Relaxed structures: GaAlN2

Biaxial strain was applied to GaAlN2 in the (0001) plane. Positive strain is tensile. The atoms and the rest of the lattice relaxed, so that the only stress is the imposed one.

GaAlN2 (P3m1), -2.4% biaxial strain in the (0001) plane, relaxed in PBE (VASP):
{"group": "P3m1", "cell": {"a": 3.096, "c": 15.593}, "sites": [["Al", "1a", 0, 0, 0.3356], ["Al", "1a", 0, 0, 0.6692], ["Al", "1b", "1/3", "2/3", 0.8312], ["Ga", "1a", 0, 0, 0.9985], ["Ga", "1b", "1/3", "2/3", 0.1697], ["Ga", "1b", "1/3", "2/3", 0.5032], ["N", "1a", 0, 0, 0.1246], ["N", "1a", 0, 0, 0.4575], ["N", "1a", 0, 0, 0.7912], ["N", "1b", "1/3", "2/3", 0.2964], ["N", "1b", "1/3", "2/3", 0.6298], ["N", "1b", "1/3", "2/3", 0.953]]}

GaAlN2 (P3m1), -1.2% biaxial strain in the (0001) plane, relaxed in PBE (VASP):
{"group": "P3m1", "cell": {"a": 3.134, "c": 15.506}, "sites": [["Al", "1a", 0, 0, 0.3352], ["Al", "1a", 0, 0, 0.6688], ["Al", "1b", "1/3", "2/3", 0.8307], ["Ga", "1a", 0, 0, 0.9979], ["Ga", "1b", "1/3", "2/3", 0.1691], ["Ga", "1b", "1/3", "2/3", 0.5027], ["N", "1a", 0, 0, 0.1252], ["N", "1a", 0, 0, 0.458], ["N", "1a", 0, 0, 0.7917], ["N", "1b", "1/3", "2/3", 0.2969], ["N", "1b", "1/3", "2/3", 0.6304], ["N", "1b", "1/3", "2/3", 0.9535]]}

GaAlN2 (P3m1), +1.2% biaxial strain in the (0001) plane, relaxed in PBE (VASP):
{"group": "P3m1", "cell": {"a": 3.21, "c": 15.33}, "sites": [["Al", "1a", 0, 0, 0.3344], ["Al", "1a", 0, 0, 0.668], ["Al", "1b", "1/3", "2/3", 0.8298], ["Ga", "1a", 0, 0, 0.9968], ["Ga", "1b", "1/3", "2/3", 0.168], ["Ga", "1b", "1/3", "2/3", 0.5016], ["N", "1a", 0, 0, 0.1262], ["N", "1a", 0, 0, 0.4591], ["N", "1a", 0, 0, 0.7926], ["N", "1b", "1/3", "2/3", 0.2979], ["N", "1b", "1/3", "2/3", 0.6314], ["N", "1b", "1/3", "2/3", 0.9544]]}

GaAlN2 (P3m1), +2.4% biaxial strain in the (0001) plane, relaxed in PBE (VASP):
{"group": "P3m1", "cell": {"a": 3.248, "c": 15.239}, "sites": [["Al", "1a", 0, 0, 0.334], ["Al", "1a", 0, 0, 0.6676], ["Al", "1b", "1/3", "2/3", 0.8293], ["Ga", "1a", 0, 0, 0.9962], ["Ga", "1b", "1/3", "2/3", 0.1676], ["Ga", "1b", "1/3", "2/3", 0.5012], ["N", "1a", 0, 0, 0.1267], ["N", "1a", 0, 0, 0.4596], ["N", "1a", 0, 0, 0.793], ["N", "1b", "1/3", "2/3", 0.2983], ["N", "1b", "1/3", "2/3", 0.6318], ["N", "1b", "1/3", "2/3", 0.9548]]}

GaAlN2 (P3m1), +2.4% biaxial strain in the (0001) plane, other dimensions held, relaxed in PBE (VASP):
{"group": "P3m1", "cell": {"a": 3.248, "c": 15.419}, "sites": [["Al", "1a", 0, 0, 0.3343], ["Al", "1a", 0, 0, 0.6679], ["Al", "1b", "1/3", "2/3", 0.8297], ["Ga", "1a", 0, 0, 0.9966], ["Ga", "1b", "1/3", "2/3", 0.1679], ["Ga", "1b", "1/3", "2/3", 0.5015], ["N", "1a", 0, 0, 0.1263], ["N", "1a", 0, 0, 0.4592], ["N", "1a", 0, 0, 0.7926], ["N", "1b", "1/3", "2/3", 0.298], ["N", "1b", "1/3", "2/3", 0.6315], ["N", "1b", "1/3", "2/3", 0.9545]]}
